Relaxed structures from a DFT study of Mo on Ge's site in GeO2 (P3121)

They can include metastable forms and reference structures, such as a clean host or a free molecule. Learned potentials proposed many of the starting structures, and made any amorphous part.

A periodic cell (Ge23MoO48, charge +2), relaxed in r2SCAN:
72
Lattice="-4.9875 -8.6387 0 -9.9751 0 0 0 0 -11.3487" pbc="T T T"
Ge -8.598 -6.254 -11.342
O -9.233 -4.671 -10.892
O -1.738 -0.324 -10.861
O -4.233 -4.63 -10.832
O -6.716 -0.539 -10.785
O -13.737 -7.325 -10.107
O -8.81 -7.302 -9.931
O -6.301 -3.034 -9.941
O -11.249 -2.913 -9.933
Ge -7.759 -8.637 -9.459
Ge -10.244 -4.281 -9.512
Mo -7.759 -0.004 -9.459
Ge -5.258 -4.355 -9.401
O -6.258 -5.728 -8.983
O -11.29 -5.599 -8.969
O -3.817 -1.338 -8.987
O -8.758 -1.312 -8.807
O -6.73 -8.313 -8.053
O -11.7 -8.102 -8.138
O -9.211 -4.007 -8.087
O -4.246 -3.966 -8.022
Ge -3.608 -2.385 -7.574
Ge -6.103 -6.752 -7.543
Ge -11.005 -6.512 -7.5
Ge -8.625 -2.534 -7.38
O -4.396 -6.959 -7.118
O -6.914 -2.595 -7.06
O -1.936 -2.633 -7.081
O -9.375 -6.912 -7.05
O -4.424 -1.668 -6.18
O -11.918 -5.986 -6.119
O -6.887 -6.008 -6.149
O -9.466 -1.693 -6.113
Ge -3.633 -6.253 -5.674
Ge -8.552 -6.223 -5.624
Ge -6.07 -1.926 -5.63
Ge -1.188 -1.922 -5.649
O -4.262 -4.686 -5.192
O -9.229 -4.645 -5.21
O -6.76 -0.365 -5.199
O -1.782 -0.334 -5.199
O -13.794 -7.314 -4.281
O -11.325 -2.985 -4.253
O -8.802 -7.278 -4.237
O -6.288 -2.99 -4.248
Ge -7.774 -8.636 -3.784
Ge -10.247 -4.297 -3.791
Ge -5.258 -4.339 -3.776
Ge -7.76 0 -3.783
O -6.331 -5.653 -3.311
O -11.274 -5.648 -3.321
O -3.81 -1.359 -3.335
O -8.801 -1.329 -3.283
O -11.749 -8.271 -2.366
O -6.771 -8.302 -2.369
O -9.251 -3.954 -2.374
O -4.24 -3.989 -2.358
Ge -11.058 -6.71 -1.937
Ge -6.173 -6.716 -1.915
Ge -8.618 -2.389 -1.89
Ge -3.561 -2.412 -1.947
O -9.412 -6.971 -1.388
O -4.477 -6.947 -1.448
O -6.929 -2.664 -1.444
O -1.898 -2.631 -1.417
O -11.902 -6.04 -0.507
O -6.926 -6.007 -0.484
O -4.388 -1.722 -0.524
O -9.382 -1.683 -0.446
Ge -3.636 -6.102 -0.184
Ge -6.015 -2.129 -0.068
Ge -1.115 -1.887 -0.022

A periodic cell (Ge23MoO48, atomic moments summing to 1.9 μB), relaxed in r2SCAN:
72
Lattice="-4.9875 -8.6387 0 -9.9751 0 0 0 0 -11.3487" pbc="T T T"
Ge -11.078 -1.946 -11.336
O -6.735 -0.375 -11.004
O -4.278 -4.599 -10.912
O -1.726 -0.373 -10.854
O -9.225 -4.683 -10.849
O -13.853 -7.208 -10.002
O -6.289 -2.935 -9.963
O -8.773 -7.305 -9.944
O -11.304 -3.022 -9.95
Ge -7.725 -8.631 -9.455
Ge -10.259 -4.35 -9.455
Ge -5.267 -4.287 -9.477
Mo -7.784 -0.049 -9.436
O -11.284 -5.694 -8.965
O -6.302 -5.619 -8.971
O -3.785 -1.32 -8.972
O -8.96 -1.442 -8.864
O -6.712 -8.255 -8.057
O -4.248 -3.946 -8.073
O -9.282 -4.068 -8.002
O -11.66 -8.264 -7.947
Ge -6.077 -6.686 -7.578
Ge -3.616 -2.383 -7.573
Ge -11.044 -6.68 -7.511
Ge -8.664 -2.504 -7.488
O -4.395 -6.93 -7.104
O -6.955 -2.653 -7.071
O -1.947 -2.62 -7.066
O -9.365 -6.924 -7.046
O -6.873 -6.003 -6.151
O -4.449 -1.693 -6.176
O -11.881 -5.964 -6.126
O -9.431 -1.768 -6.079
Ge -13.563 -6.242 -5.684
Ge -6.12 -1.937 -5.683
Ge -8.546 -6.223 -5.649
Ge -1.149 -1.943 -5.643
O -9.194 -4.657 -5.166
O -4.246 -4.68 -5.206
O -6.753 -0.374 -5.181
O -1.756 -0.358 -5.182
O -13.782 -7.306 -4.291
O -11.322 -3.013 -4.251
O -6.298 -2.989 -4.275
O -8.77 -7.278 -4.25
Ge -7.746 -8.626 -3.776
Ge -10.24 -4.32 -3.779
Ge -5.252 -4.32 -3.799
Ge -7.761 0.001 -3.78
O -11.264 -5.671 -3.316
O -6.308 -5.64 -3.311
O -8.802 -1.324 -3.267
O -3.785 -1.338 -3.318
O -11.724 -8.269 -2.392
O -6.733 -8.272 -2.374
O -9.246 -3.956 -2.365
O -4.216 -3.963 -2.409
Ge -11.09 -6.704 -1.894
Ge -6.108 -6.694 -1.907
Ge -8.587 -2.397 -1.879
Ge -3.565 -2.401 -1.924
O -4.422 -6.894 -1.456
O -9.419 -6.953 -1.395
O -6.902 -2.677 -1.447
O -1.896 -2.625 -1.416
O -11.913 -5.966 -0.514
O -6.923 -6.011 -0.495
O -9.391 -1.719 -0.454
O -4.387 -1.7 -0.529
Ge -6.067 -1.944 -0.072
Ge -8.594 -6.25 0.001
Ge -3.63 -6.167 -0.05

A periodic cell (Ge23MoO48, charge +1, atomic moments summing to 0.9 μB), relaxed in r2SCAN:
72
Lattice="-4.9875 -8.6387 0 -9.9751 0 0 0 0 -11.3487" pbc="T T T"
Ge -8.602 -6.252 -11.337
O -9.238 -4.678 -10.867
O -4.267 -4.623 -10.863
O -6.653 -0.426 -10.865
O -1.72 -0.346 -10.855
O -13.813 -7.231 -9.975
O -8.791 -7.308 -9.931
O -11.277 -2.963 -9.945
O -6.296 -2.984 -9.939
Mo -12.741 -8.635 -9.466
Ge -7.736 -8.637 -9.456
Ge -10.253 -4.309 -9.476
Ge -5.269 -4.324 -9.427
O -6.287 -5.675 -8.962
O -11.28 -5.648 -8.965
O -3.797 -1.332 -8.981
O -8.829 -1.389 -8.932
O -6.715 -8.29 -8.053
O -11.65 -8.213 -8.051
O -9.244 -4.001 -8.049
O -4.251 -3.957 -8.039
Ge -3.611 -2.384 -7.571
Ge -6.092 -6.723 -7.547
Ge -11.009 -6.616 -7.516
Ge -8.647 -2.461 -7.476
O -4.397 -6.957 -7.1
O -9.351 -6.909 -7.052
O -6.945 -2.595 -7.078
O -1.941 -2.627 -7.073
O -4.44 -1.676 -6.182
O -11.894 -6.003 -6.133
O -6.877 -6.01 -6.134
O -9.454 -1.692 -6.125
Ge -13.58 -6.253 -5.676
Ge -6.101 -1.929 -5.663
Ge -1.163 -1.927 -5.651
Ge -8.549 -6.219 -5.627
O -9.213 -4.652 -5.172
O -4.243 -4.686 -5.198
O -6.749 -0.363 -5.189
O -1.774 -0.346 -5.191
O -13.781 -7.307 -4.276
O -11.308 -2.991 -4.254
O -6.287 -2.992 -4.27
O -8.794 -7.282 -4.241
Ge -7.767 -8.636 -3.781
Ge -10.239 -4.302 -3.768
Ge -5.248 -4.33 -3.791
Ge -7.753 0.001 -3.78
O -11.277 -5.642 -3.291
O -6.319 -5.641 -3.304
O -3.797 -1.357 -3.323
O -8.786 -1.334 -3.282
O -11.74 -8.27 -2.37
O -6.764 -8.286 -2.371
O -4.223 -3.982 -2.385
O -9.237 -3.949 -2.357
Ge -11.09 -6.705 -1.898
Ge -6.152 -6.706 -1.909
Ge -8.588 -2.386 -1.88
Ge -3.556 -2.416 -1.934
O -9.43 -6.958 -1.379
O -4.468 -6.941 -1.432
O -6.903 -2.646 -1.424
O -1.885 -2.63 -1.421
O -11.934 -6.039 -0.481
O -6.931 -6.012 -0.484
O -9.381 -1.682 -0.457
O -4.362 -1.722 -0.514
Ge -3.663 -6.161 -0.088
Ge -6.016 -2.027 -0.044
Ge -11.076 -1.915 -0.01

A periodic cell (Ge53MoO108, charge +2), relaxed in r2SCAN:
162
Lattice="7.4813 -4.3193 -11.3487 0 8.6387 -11.3487 7.4813 4.3193 11.3487" pbc="T T T"
O 8.008 2.607 -17.466
Ge 6.309 2.387 -16.994
O 5.721 3.972 -16.531
O 6.158 1.33 -15.595
O 8.664 5.646 -15.643
O 3.69 5.675 -15.606
Ge 7.213 0.001 -15.132
Ge 4.715 4.333 -15.119
Ge 9.721 4.327 -15.142
O 8.677 2.994 -14.66
O 6.197 7.316 -14.656
O 11.171 7.286 -14.656
O 8.229 0.36 -13.725
O 5.748 4.689 -13.727
O 10.746 4.678 -13.748
Ge 8.857 1.945 -13.253
Ge 6.441 6.243 -13.283
Ge 11.371 6.246 -13.244
O 5.549 1.697 -12.756
O 3.047 5.97 -12.784
O 8.1 6.013 -12.766
O 5.597 6.919 -11.861
O 8.038 2.639 -11.85
O 10.571 6.949 -11.835
Ge 8.835 -1.768 -11.518
Ge 6.366 2.401 -11.364
Ge 11.351 2.418 -11.376
Ge 3.973 6.501 -11.411
Ge 8.895 6.717 -11.347
O 5.725 3.965 -10.858
O 10.723 3.982 -10.877
O 8.235 8.277 -10.87
O 8.238 -0.291 -10.845
O 3.261 8.1 -10.782
O 13.272 8.282 -10.84
O 8.714 -3.004 -10.097
O 11.162 1.356 -9.973
O 6.165 1.362 -9.943
O 3.701 5.608 -9.933
O 8.678 5.664 -9.946
O 13.713 5.67 -9.919
Ge 9.716 4.326 -9.464
Mo 2.222 8.639 -9.459
Ge 7.237 8.64 -9.458
Ge 12.224 8.639 -9.457
Ge 7.205 0.047 -9.43
Ge 4.75 4.267 -9.417
O 6.232 -1.348 -8.994
O 8.676 2.993 -8.975
O 6.174 7.32 -8.966
O 11.189 7.305 -8.975
O 3.68 2.966 -8.941
O 1.231 7.326 -8.817
O 8.249 0.376 -8.055
O 10.735 4.677 -8.064
O 13.274 8.997 -8.076
O 3.265 9.177 -8.139
O 5.748 4.684 -8.03
O 8.237 9.002 -8.048
Ge 6.375 -2.383 -7.567
Ge 8.875 1.951 -7.563
Ge 11.358 6.245 -7.572
Ge 6.395 6.256 -7.571
Ge 3.87 1.903 -7.539
Ge 1.353 6.089 -7.397
O 8.079 -2.622 -7.124
O 5.552 1.686 -7.07
O 10.546 1.692 -7.079
O 8.064 6.022 -7.081
O 13.037 6.012 -7.078
O 3.066 6.058 -7.079
O 5.57 -1.692 -6.163
O 3.046 2.626 -6.154
O 8.046 2.633 -6.162
O 13.031 2.623 -6.158
O 10.554 6.945 -6.164
O 5.56 6.967 -6.18
O 10.529 -1.653 -6.131
Ge 3.889 -1.925 -5.671
Ge 8.839 -1.921 -5.681
Ge 1.376 2.376 -5.662
Ge 6.373 2.397 -5.675
Ge 11.354 2.394 -5.672
Ge 8.88 6.709 -5.67
Ge 3.91 6.718 -5.648
O 3.262 -0.358 -5.169
O 8.208 -0.354 -5.211
O 0.747 3.96 -5.191
O 5.731 3.965 -5.195
O 10.723 3.961 -5.188
O 3.227 8.282 -5.221
O 8.243 8.276 -5.179
O 1.196 1.328 -4.253
O 6.173 1.349 -4.264
O 11.161 1.322 -4.279
O 3.681 5.649 -4.271
O 8.675 5.656 -4.269
O 6.196 9.964 -4.259
Ge 2.239 -0.007 -3.773
Ge 7.226 0.024 -3.788
Ge 12.196 -0.012 -3.795
Ge 4.736 4.321 -3.784
Ge 9.712 4.32 -3.783
Ge 7.225 8.616 -3.779
O 3.68 2.994 -3.297
O 8.674 2.985 -3.297
O 13.639 2.992 -3.319
O 6.172 7.291 -3.302
O 11.16 7.319 -3.287
O 8.664 11.633 -3.271
O 13.204 0.349 -2.386
O 8.245 0.364 -2.389
O 5.732 4.676 -2.374
O 10.724 4.679 -2.38
O 8.208 8.994 -2.357
O 3.229 0.359 -2.347
Ge 3.91 1.924 -1.92
Ge 8.88 1.931 -1.896
Ge 13.79 1.934 -1.92
Ge 6.373 6.243 -1.891
Ge 11.354 6.246 -1.894
Ge 8.839 10.56 -1.885
O 0.526 1.713 -1.447
O 5.559 1.673 -1.386
O 10.554 1.694 -1.402
O 3.046 6.013 -1.411
O 8.046 6.007 -1.404
O 5.57 10.331 -1.403
O 3.066 2.584 -0.488
O 8.064 2.618 -0.485
O 13.037 2.627 -0.487
O 10.545 6.947 -0.486
O 5.552 6.953 -0.495
O 8.079 11.26 -0.44
Ge 6.394 2.385 0.004
Ge 11.358 2.395 0.006
Ge 8.874 6.689 -0.003
Ge 6.375 11.023 0.002
O 5.745 3.957 0.462
O 10.732 3.962 0.496
O 8.248 8.265 0.488
O 6.173 1.321 1.4
O 11.189 1.336 1.41
O 8.675 5.648 1.41
Ge 9.716 4.314 1.897
Ge 4.75 4.374 1.851
Ge 7.205 8.593 1.864
O 3.699 3.035 2.368
O 8.677 2.977 2.381
O 6.165 7.279 2.378
O 5.727 4.674 3.29
O 10.725 4.659 3.308
O 8.24 8.931 3.278
Ge 8.894 1.924 3.781
Ge 3.972 2.137 3.843
Ge 6.366 6.239 3.798
O 5.596 1.72 4.295
O 10.57 1.69 4.269
O 8.038 6.001 4.284
O 8.099 2.626 5.201
Ge 6.44 2.397 5.716
O 5.746 3.95 6.159

A periodic cell (Ge53MoO108, atomic moments summing to 1.9 μB), relaxed in r2SCAN:
162
Lattice="7.4813 -4.3193 -11.3487 0 8.6387 -11.3487 7.4813 4.3193 11.3487" pbc="T T T"
O 8.023 2.548 -17.436
Ge 6.331 2.371 -16.994
O 5.714 3.951 -16.537
O 6.132 1.315 -15.595
O 3.683 5.658 -15.626
O 8.67 5.654 -15.63
Ge 7.199 -0.004 -15.129
Ge 4.713 4.324 -15.129
Ge 9.707 4.322 -15.126
O 6.198 7.294 -14.669
O 8.657 3.001 -14.63
O 11.169 7.302 -14.636
O 8.213 0.37 -13.732
O 5.754 4.671 -13.745
O 10.729 4.681 -13.73
Ge 6.415 6.232 -13.276
Ge 8.841 1.938 -13.233
Ge 11.367 6.245 -13.235
O 3.072 5.965 -12.789
O 8.084 6.003 -12.77
O 5.533 1.699 -12.745
O 5.601 6.922 -11.871
O 8.02 2.646 -11.838
O 10.552 6.94 -11.83
Ge 8.824 -1.856 -11.388
Ge 3.918 6.699 -11.421
Ge 8.874 6.707 -11.353
Ge 6.348 2.404 -11.345
Ge 11.342 2.371 -11.343
O 3.248 8.267 -10.995
O 8.198 -0.281 -10.899
O 10.718 3.944 -10.858
O 5.71 3.973 -10.87
O 8.238 8.273 -10.865
O 13.235 8.252 -10.85
O 8.576 -2.911 -9.998
O 3.695 5.702 -9.969
O 8.672 5.653 -9.95
O 11.146 1.307 -9.945
O 6.151 1.36 -9.934
O 13.637 5.61 -9.941
Ge 7.204 0.027 -9.468
Ge 4.705 4.346 -9.466
Ge 9.706 4.317 -9.46
Ge 7.23 8.64 -9.459
Ge 12.221 8.636 -9.455
Mo 2.196 8.596 -9.445
O 6.166 -1.306 -8.972
O 3.66 3.018 -8.973
O 8.661 2.99 -8.97
O 6.18 7.315 -8.974
O 11.173 7.311 -8.964
O 1.023 7.216 -8.878
O 8.219 0.37 -8.064
O 5.717 4.694 -8.062
O 10.713 4.683 -8.056
O 8.237 9.003 -8.053
O 13.234 9.016 -8.059
O 3.298 9.003 -7.957
Ge 6.381 -2.37 -7.578
Ge 8.852 1.934 -7.566
Ge 3.86 1.951 -7.576
Ge 11.346 6.249 -7.565
Ge 6.355 6.258 -7.569
Ge 1.309 6.143 -7.503
O 8.061 -2.612 -7.092
O 5.532 1.71 -7.082
O 10.524 1.693 -7.075
O 3.013 5.992 -7.074
O 8.027 6.017 -7.075
O 13.016 6.004 -7.064
O 5.561 -1.692 -6.167
O 3.03 2.632 -6.173
O 8.031 2.63 -6.166
O 13.017 2.616 -6.163
O 5.518 6.944 -6.175
O 10.524 6.943 -6.163
O 10.554 -1.658 -6.132
Ge 3.885 -1.928 -5.682
Ge 8.873 -1.922 -5.677
Ge 1.359 2.377 -5.68
Ge 6.356 2.395 -5.679
Ge 11.345 2.384 -5.671
Ge 3.846 6.702 -5.683
Ge 8.85 6.707 -5.674
O 3.244 -0.365 -5.19
O 8.231 -0.355 -5.201
O 0.728 3.945 -5.182
O 5.723 3.963 -5.192
O 10.714 3.953 -5.186
O 3.227 8.27 -5.182
O 8.217 8.274 -5.182
O 1.179 1.317 -4.28
O 6.173 1.334 -4.278
O 11.156 1.325 -4.269
O 3.667 5.651 -4.273
O 8.662 5.651 -4.271
O 6.194 9.984 -4.25
Ge 2.229 -0.007 -3.788
Ge 7.221 0.005 -3.798
Ge 12.202 -0.001 -3.778
Ge 4.71 4.319 -3.789
Ge 9.704 4.319 -3.783
Ge 7.215 8.634 -3.772
O 3.675 2.982 -3.307
O 8.664 2.986 -3.295
O 13.628 2.988 -3.305
O 6.169 7.304 -3.292
O 11.151 7.314 -3.29
O 8.668 11.625 -3.278
O 3.242 0.365 -2.393
O 8.224 0.362 -2.388
O 13.206 0.36 -2.371
O 5.721 4.677 -2.385
O 10.713 4.684 -2.38
O 8.227 8.991 -2.369
Ge 3.857 1.936 -1.894
Ge 8.855 1.929 -1.893
Ge 13.831 1.935 -1.903
Ge 6.354 6.242 -1.891
Ge 11.343 6.252 -1.891
Ge 8.871 10.555 -1.887
O 0.554 1.742 -1.449
O 5.53 1.694 -1.401
O 10.528 1.691 -1.402
O 3.033 6.009 -1.398
O 8.028 6.004 -1.402
O 5.56 10.324 -1.397
O 8.033 2.621 -0.49
O 13.023 2.625 -0.492
O 3.033 2.658 -0.506
O 5.533 6.931 -0.487
O 10.52 6.941 -0.488
O 8.061 11.23 -0.462
Ge 6.359 2.383 -0.003
Ge 11.351 2.384 -0.001
Ge 8.848 6.698 0
Ge 6.377 10.997 0.017
O 5.724 3.949 0.49
O 10.716 3.951 0.488
O 8.212 8.26 0.501
O 6.18 1.326 1.401
O 11.175 1.323 1.399
O 8.661 5.642 1.404
Ge 4.711 4.299 1.894
Ge 9.709 4.317 1.892
Ge 7.189 8.594 1.901
O 3.693 2.953 2.397
O 8.672 2.984 2.385
O 6.138 7.262 2.368
O 5.714 4.658 3.304
O 10.721 4.697 3.287
O 8.181 8.888 3.34
Ge 3.921 1.947 3.838
Ge 8.873 1.93 3.789
Ge 6.347 6.227 3.785
O 5.602 1.726 4.298
O 10.551 1.695 4.263
O 8.02 5.985 4.276
O 8.084 2.633 5.207
Ge 6.412 2.41 5.707
O 5.756 3.971 6.181

A periodic cell (Ge53MoO108, charge +1, atomic moments summing to 0.9 μB), relaxed in r2SCAN:
162
Lattice="7.4813 -4.3193 -11.3487 0 8.6387 -11.3487 7.4813 4.3193 11.3487" pbc="T T T"
O 8.011 2.615 -17.472
Ge 6.322 2.386 -17.001
O 5.717 3.965 -16.534
O 6.156 1.33 -15.601
O 3.688 5.664 -15.612
O 8.677 5.652 -15.632
Ge 7.21 0.002 -15.131
Ge 4.716 4.325 -15.122
Ge 9.723 4.326 -15.13
O 6.203 7.3 -14.661
O 8.676 2.997 -14.646
O 11.17 7.296 -14.65
O 8.224 0.366 -13.729
O 5.755 4.675 -13.734
O 10.744 4.681 -13.735
Ge 6.434 6.231 -13.279
Ge 8.854 1.94 -13.242
Ge 11.372 6.25 -13.241
O 5.544 1.695 -12.753
O 3.071 5.993 -12.769
O 8.097 6.005 -12.768
O 5.616 6.916 -11.859
O 8.033 2.638 -11.842
O 10.563 6.946 -11.833
Ge 8.804 -1.837 -11.434
Ge 6.36 2.4 -11.358
Ge 11.349 2.396 -11.357
Ge 3.962 6.614 -11.393
Ge 8.887 6.71 -11.349
O 8.201 -0.299 -10.872
O 5.723 3.967 -10.861
O 10.72 3.962 -10.865
O 3.326 8.219 -10.859
O 8.242 8.275 -10.866
O 13.247 8.277 -10.847
O 8.633 -2.929 -9.988
O 11.156 1.332 -9.956
O 6.155 1.36 -9.941
O 3.699 5.654 -9.942
O 8.674 5.658 -9.948
O 13.671 5.652 -9.936
Ge 9.71 4.321 -9.461
Mo 2.224 8.641 -9.464
Ge 7.241 8.639 -9.458
Ge 12.212 8.64 -9.457
Ge 7.195 0.036 -9.445
Ge 4.732 4.304 -9.44
O 6.189 -1.329 -8.977
O 3.674 2.989 -8.956
O 8.667 2.991 -8.972
O 6.182 7.317 -8.969
O 11.172 7.309 -8.97
O 1.15 7.258 -8.926
O 8.231 0.372 -8.06
O 10.721 4.681 -8.058
O 13.247 9.003 -8.068
O 3.321 9.056 -8.062
O 5.734 4.686 -8.042
O 8.243 9.004 -8.05
Ge 6.376 -2.381 -7.569
Ge 3.867 1.925 -7.556
Ge 8.863 1.942 -7.565
Ge 11.347 6.248 -7.569
Ge 6.376 6.255 -7.569
Ge 1.324 6.166 -7.481
O 8.068 -2.629 -7.103
O 5.544 1.695 -7.075
O 10.535 1.695 -7.077
O 3.03 6.05 -7.089
O 8.045 6.019 -7.074
O 13.023 6.013 -7.074
O 5.567 -1.696 -6.161
O 3.045 2.629 -6.159
O 8.04 2.63 -6.163
O 13.026 2.625 -6.16
O 10.538 6.946 -6.163
O 5.539 6.953 -6.177
O 10.551 -1.677 -6.145
Ge 3.888 -1.929 -5.672
Ge 8.866 -1.928 -5.68
Ge 1.373 2.382 -5.67
Ge 6.367 2.393 -5.675
Ge 11.351 2.393 -5.674
Ge 3.876 6.71 -5.671
Ge 8.865 6.71 -5.669
O 3.259 -0.36 -5.18
O 8.232 -0.361 -5.205
O 0.742 3.956 -5.185
O 5.727 3.958 -5.187
O 10.72 3.96 -5.186
O 3.234 8.281 -5.202
O 8.233 8.278 -5.179
O 1.194 1.325 -4.266
O 6.178 1.334 -4.272
O 11.159 1.328 -4.276
O 3.674 5.649 -4.279
O 8.669 5.654 -4.268
O 6.201 9.979 -4.253
Ge 2.24 -0.004 -3.783
Ge 7.23 0.009 -3.795
Ge 12.198 -0.004 -3.793
Ge 4.722 4.321 -3.783
Ge 9.709 4.32 -3.783
Ge 7.229 8.632 -3.771
O 3.674 2.994 -3.286
O 8.669 2.987 -3.297
O 13.637 2.994 -3.313
O 6.178 7.306 -3.293
O 11.159 7.313 -3.288
O 8.677 11.627 -3.28
O 3.235 0.361 -2.364
O 8.235 0.362 -2.387
O 13.201 0.357 -2.382
O 5.728 4.683 -2.379
O 10.721 4.681 -2.38
O 8.233 9.001 -2.362
Ge 3.876 1.932 -1.895
Ge 8.865 1.931 -1.896
Ge 13.803 1.937 -1.914
Ge 6.367 6.248 -1.89
Ge 11.35 6.247 -1.891
Ge 8.867 10.567 -1.884
O 0.529 1.708 -1.441
O 5.538 1.687 -1.388
O 10.537 1.693 -1.402
O 3.044 6.01 -1.404
O 8.04 6.009 -1.401
O 5.569 10.337 -1.403
O 3.029 2.592 -0.476
O 8.045 2.62 -0.49
O 13.022 2.627 -0.491
O 5.544 6.944 -0.489
O 10.534 6.945 -0.487
O 8.071 11.268 -0.459
Ge 6.376 2.386 0.004
Ge 11.346 2.392 0.004
Ge 8.862 6.699 0
Ge 6.377 11.023 0.005
O 5.732 3.954 0.477
O 10.719 3.959 0.492
O 8.23 8.269 0.494
O 6.181 1.323 1.404
O 11.172 1.332 1.405
O 8.666 5.65 1.408
Ge 4.732 4.337 1.876
Ge 9.709 4.32 1.896
Ge 7.197 8.608 1.881
O 3.699 2.987 2.378
O 8.674 2.983 2.383
O 6.158 7.284 2.377
O 5.727 4.674 3.295
O 10.722 4.678 3.299
O 8.204 8.946 3.305
Ge 8.886 1.93 3.784
Ge 3.958 2.021 3.826
Ge 6.361 6.241 3.792
O 5.612 1.719 4.294
O 10.561 1.693 4.27
O 8.034 6.003 4.279
O 8.094 2.634 5.202
Ge 6.429 2.407 5.712
O 5.753 3.965 6.166

A periodic cell (Ge23MoO48, charge +2), relaxed in HSE06:
72
Lattice="-4.9875 -8.6387 0 -9.9751 0 0 0 0 -11.3487" pbc="T T T"
Ge -8.611 -6.277 -11.343
O -9.234 -4.726 -10.859
O -4.224 -4.686 -10.806
O -6.712 -0.575 -10.757
O -1.734 -0.378 -10.832
O -13.708 -7.356 -10.125
O -8.767 -7.332 -9.961
O -6.259 -3.062 -9.976
O -11.206 -2.946 -9.963
Ge -10.217 -4.284 -9.507
Mo -7.74 -0.001 -9.46
Ge -2.745 0.001 -9.458
Ge -5.23 -4.354 -9.406
O -6.215 -5.695 -8.953
O -3.774 -1.31 -8.957
O -11.249 -5.572 -8.936
O -8.724 -1.281 -8.79
O -11.697 -8.067 -8.165
O -6.727 -8.258 -8.081
O -9.205 -3.95 -8.112
O -4.247 -3.912 -8.056
Ge -3.621 -2.361 -7.572
Ge -6.114 -6.727 -7.545
Ge -11.023 -6.495 -7.494
Ge -8.633 -2.511 -7.386
O -4.44 -6.937 -7.084
O -1.982 -2.608 -7.051
O -9.424 -6.884 -7.022
O -6.957 -2.574 -7.03
O -11.964 -6.011 -6.151
O -6.934 -6.032 -6.178
O -4.471 -1.688 -6.208
O -9.506 -1.726 -6.142
Ge -3.646 -6.274 -5.668
Ge -8.565 -6.243 -5.626
Ge -6.081 -1.943 -5.63
Ge -1.197 -1.946 -5.647
O -9.226 -4.696 -5.177
O -4.262 -4.736 -5.164
O -6.755 -0.412 -5.168
O -1.777 -0.388 -5.169
O -13.752 -7.342 -4.308
O -8.756 -7.306 -4.269
O -11.283 -3.016 -4.283
O -6.242 -3.012 -4.278
Ge -7.747 -8.636 -3.785
Ge -10.225 -4.3 -3.789
Ge -5.235 -4.337 -3.778
Ge -7.736 0 -3.783
O -11.228 -5.628 -3.292
O -6.29 -5.623 -3.282
O -8.759 -1.301 -3.258
O -3.764 -1.331 -3.302
O -11.745 -8.225 -2.396
O -6.767 -8.246 -2.398
O -9.253 -3.903 -2.402
O -4.237 -3.939 -2.39
Ge -11.07 -6.694 -1.937
Ge -6.183 -6.691 -1.917
Ge -8.632 -2.368 -1.896
Ge -3.575 -2.392 -1.943
O -9.459 -6.951 -1.359
O -4.518 -6.914 -1.42
O -6.975 -2.639 -1.413
O -1.945 -2.605 -1.387
O -11.944 -6.06 -0.537
O -6.971 -6.032 -0.514
O -9.426 -1.704 -0.48
O -4.437 -1.749 -0.549
Ge -3.645 -6.125 -0.179
Ge -6.032 -2.146 -0.074
Ge -1.125 -1.911 -0.02

A periodic cell (Ge23MoO48, charge +1, net moment 1 μB), relaxed in HSE06:
72
Lattice="-4.9875 -8.6387 0 -9.9751 0 0 0 0 -11.3487" pbc="T T T"
Ge -8.614 -6.274 -11.339
O -9.232 -4.731 -10.834
O -4.265 -4.676 -10.838
O -6.649 -0.467 -10.838
O -1.718 -0.401 -10.825
O -13.783 -7.267 -10.002
O -8.745 -7.337 -9.963
O -11.233 -2.998 -9.975
O -6.253 -3.009 -9.971
Mo -12.719 -8.635 -9.463
Ge -7.709 -8.638 -9.455
Ge -10.226 -4.313 -9.474
Ge -5.241 -4.321 -9.43
O -3.752 -1.304 -8.95
O -11.238 -5.624 -8.935
O -6.245 -5.639 -8.932
O -8.797 -1.358 -8.904
O -11.643 -8.173 -8.077
O -6.712 -8.233 -8.083
O -9.244 -3.951 -8.073
O -4.246 -3.904 -8.072
Ge -3.623 -2.361 -7.57
Ge -6.104 -6.697 -7.549
Ge -11.027 -6.6 -7.514
Ge -8.658 -2.442 -7.479
O -4.443 -6.931 -7.07
O -9.401 -6.88 -7.023
O -6.989 -2.573 -7.05
O -1.987 -2.604 -7.042
O -11.94 -6.029 -6.164
O -6.922 -6.032 -6.164
O -9.496 -1.722 -6.155
O -4.487 -1.699 -6.211
Ge -13.593 -6.275 -5.674
Ge -6.113 -1.948 -5.664
Ge -8.561 -6.239 -5.629
Ge -1.173 -1.951 -5.649
O -4.243 -4.738 -5.169
O -6.746 -0.413 -5.158
O -1.768 -0.4 -5.161
O -9.21 -4.704 -5.141
O -13.74 -7.336 -4.305
O -8.747 -7.311 -4.273
O -11.265 -3.02 -4.283
O -6.244 -3.018 -4.302
Ge -12.717 -8.637 -3.78
Ge -7.739 -8.636 -3.782
Ge -10.215 -4.304 -3.767
Ge -5.225 -4.329 -3.792
O -11.233 -5.616 -3.259
O -6.275 -5.613 -3.276
O -8.745 -1.304 -3.253
O -3.752 -1.329 -3.291
O -11.738 -8.22 -2.4
O -6.759 -8.232 -2.401
O -9.236 -3.897 -2.386
O -4.221 -3.931 -2.416
Ge -11.103 -6.685 -1.896
Ge -6.161 -6.682 -1.911
Ge -8.602 -2.365 -1.883
Ge -3.567 -2.396 -1.932
O -9.477 -6.934 -1.35
O -4.51 -6.911 -1.401
O -6.95 -2.617 -1.394
O -1.93 -2.605 -1.393
O -11.978 -6.061 -0.509
O -6.977 -6.034 -0.517
O -4.41 -1.752 -0.541
O -9.425 -1.706 -0.486
Ge -3.673 -6.184 -0.081
Ge -6.033 -2.042 -0.048
Ge -11.087 -1.939 -0.008
